Relaxed structures: Hf3TiSe8

Shear strain was applied to Hf3TiSe8 between [100] and [010]. The strain is the decrease of the right angle between them, in hundredths of a radian. Indices refer to the conventional cell of the ordered crystal (C2/m). On the hexagonal axes of the simpler crystal in which Ti and Hf aren't told apart, [010] is of the type <11-20>. Only the atoms relaxed in the strained cells.

Hf3TiSe8 (C2/m), relaxed in r2SCAN+D3(BJ) (VASP):
{"group": "C2/m", "cell": {"a": 25.413, "b": 3.701, "c": 6.405, "beta": 104.58}, "sites": [["Hf", "2d", 0, 0.5, 0.5], ["Hf", "4i", 0.2498, 0.5, 0.7497], ["Se", "4i", 0.0608, 0.5, 0.2186], ["Se", "4i", 0.0623, 0, 0.7377], ["Se", "4i", 0.1859, 0, 0.5188], ["Se", "4i", 0.1862, 0.5, 0.0203], ["Ti", "2a", 0, 0, 0]]}

Hf3TiSe8 (C2/m), relaxed in PBE+D3(BJ) (GPAW):
{"group": "C2/m", "cell": {"a": 24.903, "b": 3.667, "c": 6.344, "beta": 104.72}, "sites": [["Hf", "2d", 0, 0.5, 0.5], ["Hf", "4i", 0.2497, 0.5, 0.7495], ["Se", "4i", 0.0634, 0.5, 0.2203], ["Se", "4i", 0.0651, 0, 0.7413], ["Se", "4i", 0.1828, 0, 0.5155], ["Se", "4i", 0.1833, 0.5, 0.0178], ["Ti", "2a", 0, 0, 0]]}

Hf3TiSe8 (C2/m), relaxed in optB88-vdW (CP2K):
{"group": "C2/m", "cell": {"a": 25.601, "b": 3.719, "c": 6.432, "beta": 104.54}, "sites": [["Hf", "2d", 0, 0.5, 0.5], ["Hf", "4i", 0.2498, 0.5, 0.7497], ["Se", "4i", 0.0614, 0.5, 0.2196], ["Se", "4i", 0.0628, 0, 0.7376], ["Se", "4i", 0.1855, 0, 0.5185], ["Se", "4i", 0.1859, 0.5, 0.0199], ["Ti", "2a", 0, 0, 0]]}

Hf3TiSe8 (C2/m), +1.5% shear strain between [100] and [010], relaxed in r2SCAN+D3(BJ) (VASP):
{"group": "P-1", "cell": {"a": 3.701, "b": 6.405, "c": 12.815, "alpha": 104.42, "beta": 97.44, "gamma": 90.22}, "sites": [["Hf", "1e", 0.5, 0.5, 0], ["Hf", "2i", 0.2501, 0.2503, 0.5004], ["Se", "2i", 0.0571, 0.7376, 0.1246], ["Se", "2i", 0.1912, 0.5188, 0.3718], ["Se", "2i", 0.3085, 0.9797, 0.6275], ["Se", "2i", 0.4442, 0.7815, 0.8783], ["Ti", "1a", 0, 0, 0]]}

Hf3TiSe8 (C2/m), +1.5% shear strain between [100] and [010], relaxed in PBE+D3(BJ) (GPAW):
{"group": "P-1", "cell": {"a": 3.667, "b": 6.344, "c": 12.559, "alpha": 104.55, "beta": 97.53, "gamma": 90.22}, "sites": [["Hf", "1e", 0.5, 0.5, 0], ["Hf", "2i", 0.2503, 0.2505, 0.5007], ["Se", "2i", 0.0599, 0.7413, 0.1301], ["Se", "2i", 0.1884, 0.5156, 0.3657], ["Se", "2i", 0.3114, 0.9821, 0.6333], ["Se", "2i", 0.4417, 0.7797, 0.8733], ["Ti", "1a", 0, 0, 0]]}

Hf3TiSe8 (C2/m), +1.5% shear strain between [100] and [010], relaxed in optB88-vdW (CP2K):
{"group": "P-1", "cell": {"a": 3.719, "b": 6.432, "c": 12.909, "alpha": 104.38, "beta": 97.42, "gamma": 90.22}, "sites": [["Hf", "1e", 0.5, 0.5, 0], ["Hf", "2i", 0.2504, 0.2503, 0.5004], ["Se", "2i", 0.0576, 0.7376, 0.1256], ["Se", "2i", 0.1909, 0.5185, 0.3711], ["Se", "2i", 0.3087, 0.9801, 0.6282], ["Se", "2i", 0.4439, 0.7804, 0.8773], ["Ti", "1a", 0, 0, 0]]}

Hf3TiSe8 (C2/m), +3% shear strain between [100] and [010], relaxed in r2SCAN+D3(BJ) (VASP):
{"group": "P-1", "cell": {"a": 3.702, "b": 6.405, "c": 12.789, "alpha": 104.42, "beta": 96.6, "gamma": 90.44}, "sites": [["Hf", "1e", 0.5, 0.5, 0], ["Hf", "2i", 0.25, 0.2503, 0.5004], ["Se", "2i", 0.0519, 0.7376, 0.1245], ["Se", "2i", 0.1965, 0.5188, 0.3718], ["Se", "2i", 0.3033, 0.9797, 0.6275], ["Se", "2i", 0.4493, 0.7815, 0.8784], ["Ti", "1a", 0, 0, 0]]}

Hf3TiSe8 (C2/m), +3% shear strain between [100] and [010], relaxed in PBE+D3(BJ) (GPAW):
{"group": "P-1", "cell": {"a": 3.667, "b": 6.344, "c": 12.533, "alpha": 104.56, "beta": 96.69, "gamma": 90.44}, "sites": [["Hf", "1e", 0.5, 0.5, 0], ["Hf", "2i", 0.2502, 0.2505, 0.5007], ["Se", "2i", 0.0547, 0.7412, 0.1301], ["Se", "2i", 0.1939, 0.5156, 0.3657], ["Se", "2i", 0.3061, 0.982, 0.6333], ["Se", "2i", 0.4468, 0.7798, 0.8733], ["Ti", "1a", 0, 0, 0]]}

Hf3TiSe8 (C2/m), +3% shear strain between [100] and [010], relaxed in optB88-vdW (CP2K):
{"group": "P-1", "cell": {"a": 3.719, "b": 6.432, "c": 12.882, "alpha": 104.38, "beta": 96.58, "gamma": 90.44}, "sites": [["Hf", "1e", 0.5, 0.5, 0], ["Hf", "2i", 0.2501, 0.2503, 0.5004], ["Se", "2i", 0.0523, 0.7376, 0.1256], ["Se", "2i", 0.1965, 0.5186, 0.3711], ["Se", "2i", 0.3034, 0.98, 0.6282], ["Se", "2i", 0.4491, 0.7805, 0.8773], ["Ti", "1a", 0, 0, 0]]}

Hf3TiSe8 (C2/m), +4.5% shear strain between [100] and [010], relaxed in r2SCAN+D3(BJ) (VASP):
{"group": "P-1", "cell": {"a": 3.702, "b": 6.405, "c": 12.763, "alpha": 104.42, "beta": 95.75, "gamma": 90.66}, "sites": [["Hf", "1e", 0.5, 0.5, 0], ["Hf", "2i", 0.25, 0.2503, 0.5004], ["Se", "2i", 0.0467, 0.7375, 0.1245], ["Se", "2i", 0.2022, 0.519, 0.3717], ["Se", "2i", 0.298, 0.9795, 0.6275], ["Se", "2i", 0.4546, 0.7817, 0.8784], ["Ti", "1a", 0, 0, 0]]}

Hf3TiSe8 (C2/m), +4.5% shear strain between [100] and [010], relaxed in PBE+D3(BJ) (GPAW):
{"group": "P-1", "cell": {"a": 3.668, "b": 6.344, "c": 12.507, "alpha": 104.56, "beta": 95.84, "gamma": 90.65}, "sites": [["Hf", "1e", 0.5, 0.5, 0], ["Hf", "2i", 0.2502, 0.2505, 0.5007], ["Se", "2i", 0.0496, 0.7411, 0.1301], ["Se", "2i", 0.1995, 0.5157, 0.3657], ["Se", "2i", 0.3008, 0.9819, 0.6333], ["Se", "2i", 0.4519, 0.78, 0.8733], ["Ti", "1a", 0, 0, 0]]}

Hf3TiSe8 (C2/m), +4.5% shear strain between [100] and [010], relaxed in optB88-vdW (CP2K):
{"group": "P-1", "cell": {"a": 3.72, "b": 6.432, "c": 12.856, "alpha": 104.39, "beta": 95.73, "gamma": 90.66}, "sites": [["Hf", "1e", 0.5, 0.5, 0], ["Hf", "2i", 0.25, 0.2503, 0.5005], ["Se", "2i", 0.047, 0.7375, 0.1256], ["Se", "2i", 0.2021, 0.5186, 0.3711], ["Se", "2i", 0.2981, 0.9798, 0.6282], ["Se", "2i", 0.4543, 0.7806, 0.8773], ["Ti", "1a", 0, 0, 0]]}
